Relaxed structures: Sr2HfZrO6

In Sr2HfZrO6, every Sr atom was replaced by Zn, Cd or Ba. Each began in the structure of Sr2HfZrO6, and the atoms and the lattice relaxed within its symmetry.

Zn2HfZrO6 (P4/mmm), unstable to distortion according to a learned potential, relaxed in PBE:
{"group": "P4/mmm", "cell": {"a": 4.098, "c": 8.242}, "sites": [["Hf", "1b", 0, 0, 0.5], ["O", "2e", 0, 0.5, 0.5], ["O", "2f", 0, 0.5, 0], ["O", "2g", 0, 0, 0.2528], ["Zn", "2h", 0.5, 0.5, 0.2733], ["Zr", "1a", 0, 0, 0]]}

Ba2HfZrO6 (P4/mmm), held on the lattice of Sr2HfZrO6, relaxed in PBE:
{"group": "P4/mmm", "cell": {"a": 4.161, "c": 8.323}, "sites": [["Ba", "2h", 0.5, 0.5, 0.2504], ["Hf", "1b", 0, 0, 0.5], ["O", "2e", 0, 0.5, 0.5], ["O", "2f", 0, 0.5, 0], ["O", "2g", 0, 0, 0.2509], ["Zr", "1a", 0, 0, 0]]}
